Crystal record: Cu2Li2MoO4 (C2/m)

This crystal was derived from Na2Li2IrO4 (C2/m) by replacing Ir by Mo, then replacing Na by Cu.

Structure relaxed by PBEsol in a DFT program. Relaxed separately: r2SCAN.

Computing times, on virtual CPUs of a shared Intel Xeon server
Method | k-points | One run
PBEsol | 11×11×11 | 2.4 min on 1 CPU
r2SCAN | 11×11×11 | 2.8 min on 1 CPU
HISS | 6×6×6 | 70 s on 2 CPUs
HSE06 | 10×10×10 | 76 s on 12 CPUs
PBEsol+DMFT (w2dynamics) | 12×12×12 | not given
One run is the wall time to compute the 9-atom cell from scratch, at fixed geometry with those k-points, plus any analysis of its bands, orbitals and charges, which differs between methods. DMFT's k-points and times are for primitive cells, which can have fewer atoms, and one run covers its bands and all the iterations of its loop.

The cell's proportions changed by 32% as it relaxed. A machine-learned potential finds that this structure, once disturbed, distorts and gains at least 204 meV per atom. The density of states is a broadened average over interpolated bands, and can be 20% or more from the value at the Fermi level itself.

Formation energy (eV/atom): PBEsol gives −1.233, r2SCAN gives −1.322
Volume per atom (Å³): PBEsol gives 9.77, r2SCAN gives 9.92
Density of states at E_F (states/eV per atom): PBEsol gives 0.33, r2SCAN gives 0.25
Highest phonon at Γ (cm⁻¹): PBEsol gives 598

It has no band gap in PBEsol. With 14×14×14 k-points in place of 11×11×11, PBEsol gives a density of states at E_F of 0.30 states/eV per atom. The machine-learned potential CHGNet 0.3.0 has no result, as it relaxes the crystal to another structure. Dynamical mean-field theory (PBEsol+DMFT in w2dynamics; U = 3.7 eV and J = 0.53 eV on Mo d; a static U of 8 eV on O p) describes the paramagnet at 600 K. Such results depend on U and J, and some true Mott insulators stay metals. The paramagnet is a Fermi liquid. It has a mass enhancement of 1.3 and no large unscreened d moment.

At 0 K, PBEsol finds no imaginary vibration at the zone centre.

The crystal is monoclinic (C2/m). Its primitive cell in fractional coordinates:
a, b, c = 2.761, 5.663, 6.39 Å; α, β, γ = 66.22°, 102.48°, 104.11°
Li 0.6442 0.8686 0.4199
Li 0.3558 0.1314 0.5801
O 0.804 0.8715 0.7365
O 0.196 0.1285 0.2635
O 0.5447 0.2841 0.8053
O 0.4553 0.7159 0.1947
Cu 0.8107 0.4306 0.1908
Cu 0.1893 0.5694 0.8092
Mo 0 0 0